Relaxed structures: Ag2PbBr4

In Ag2PbBr4, one Br atom in 16 (2-fold site) was replaced by S or Cl. All runs used one cell of 28 atoms, in which the atoms and the lattice relaxed.

S substituting for Br (2-fold site) in Ag2PbBr4 (C2/m), 1 in 16, relaxed in r2SCAN:
28
Lattice="0 8.9882 0 1.6753 4.4941 -7.3333 -13.1576 0 -0.1605" pbc="T T T"
Pb -4.754 6.808 -7.405
Pb -11.213 8.988 -7.432
Pb -4.754 11.168 -7.405
Pb -11.396 4.494 -7.328
Br -0.078 6.816 -6.636
Br -6.681 8.988 -6.574
Br -0.078 11.16 -6.636
Br -6.539 4.494 -6.31
S -10.935 4.494 -4.625
Ag -8.543 4.494 -4.615
Br -3.622 6.676 -4.598
Br -3.622 11.301 -4.598
Br -10.214 8.988 -4.485
Ag -0.743 6.684 -4.064
Ag -0.743 11.292 -4.064
Ag -7.22 8.988 -3.946
Ag -5.187 4.494 -3.664
Ag -10.965 2.359 -3.533
Ag -10.965 6.63 -3.533
Ag -4.245 8.988 -3.471
Br -7.398 2.438 -2.959
Br -7.398 6.55 -2.959
Br -0.835 8.988 -2.722
Br -1.029 4.494 -2.591
Br -11.095 2.11 -0.893
Br -4.602 4.494 -0.942
Br -11.095 6.879 -0.893
Br -4.613 8.988 -0.859

S substituting for Br (2-fold site) in Ag2PbBr4 (C2/m), 1 in 16, relaxed in PBEsol:
28
Lattice="0 8.8158 0 1.615 4.4079 -7.2644 -12.875 0 -0.2026" pbc="T T T"
Pb -11.159 4.408 -7.351
Pb -10.976 8.816 -7.42
Pb -4.704 6.66 -7.335
Pb -4.704 10.972 -7.335
Br -0.129 6.687 -6.597
Br -0.129 10.945 -6.597
Br -6.619 8.816 -6.542
Br -6.471 4.408 -6.157
S -10.834 4.408 -4.632
Br -3.536 6.553 -4.563
Br -3.536 11.079 -4.563
Ag -8.472 4.408 -4.469
Br -9.962 8.816 -4.501
Ag -0.702 6.531 -4.042
Ag -7.08 8.816 -3.951
Ag -0.702 11.1 -4.042
Ag -10.718 2.305 -3.556
Ag -5.06 4.408 -3.645
Ag -10.718 6.511 -3.556
Ag -4.185 8.816 -3.451
Br -7.227 2.387 -2.943
Br -7.227 6.428 -2.943
Br -0.774 8.816 -2.755
Br -1.066 4.408 -2.564
Br -10.794 2.078 -0.955
Br -4.517 4.408 -0.973
Br -10.794 6.738 -0.955
Br -4.488 8.816 -0.876

Cl substituting for Br (2-fold site) in Ag2PbBr4 (C2/m), 1 in 16, relaxed in r2SCAN:
28
Lattice="0 9.0898 0 1.6975 4.5449 -7.6631 -12.5951 0 0.0145" pbc="T T T"
Pb -4.632 6.823 -7.653
Pb -4.632 11.356 -7.653
Pb -10.682 4.545 -7.542
Br -6.514 4.545 -6.871
Br -0.067 6.661 -6.768
Br -6.428 9.09 -6.758
Br -0.067 11.519 -6.768
Cl -9.872 4.545 -4.765
Br -3.634 6.809 -4.773
Br -9.956 9.09 -4.784
Br -3.634 11.371 -4.773
Ag -6.845 4.545 -4.264
Ag -0.597 6.893 -4.2
Ag -6.918 9.09 -4.169
Ag -0.597 11.286 -4.2
Ag -10.297 2.331 -3.515
Ag -10.297 6.758 -3.515
Ag -3.974 4.545 -3.378
Ag -4.015 9.09 -3.433
Br -7.297 2.307 -2.886
Br -0.984 4.545 -2.934
Br -7.297 6.783 -2.886
Br -0.996 9.09 -2.763
Br -10.781 2.424 -0.914
Br -10.781 6.666 -0.914
Br -4.526 9.09 -0.851
Br -4.442 4.545 -0.776
Pb -0.105 4.545 -0.039

Cl substituting for Br (2-fold site) in Ag2PbBr4 (C2/m), 1 in 16, relaxed in PBEsol:
28
Lattice="0 8.9478 0 1.688 4.4739 -7.5501 -12.4342 0 0.0343" pbc="T T T"
Pb -10.605 4.474 -7.434
Br -6.437 4.474 -6.711
Br -0.103 6.621 -6.686
Br -0.103 11.275 -6.686
Br -6.38 8.948 -6.649
Cl -9.794 4.474 -4.68
Br -3.569 6.706 -4.681
Br -9.809 8.948 -4.659
Br -3.569 11.19 -4.681
Ag -6.619 4.474 -4.134
Ag -0.566 6.771 -4.143
Ag -6.806 8.948 -4.092
Ag -0.566 11.125 -4.143
Ag -10.155 2.311 -3.447
Ag -10.155 6.636 -3.447
Ag -3.958 8.948 -3.372
Ag -3.826 4.474 -3.308
Br -7.227 2.272 -2.854
Br -0.956 4.474 -2.89
Br -7.227 6.676 -2.854
Br -1.009 8.948 -2.765
Br -10.621 2.326 -0.887
Br -10.621 6.622 -0.887
Br -4.406 4.474 -0.781
Br -4.456 8.948 -0.831
Pb -6.271 2.238 0.018
Pb -0.05 4.474 -0.008
Pb -6.271 6.709 0.018
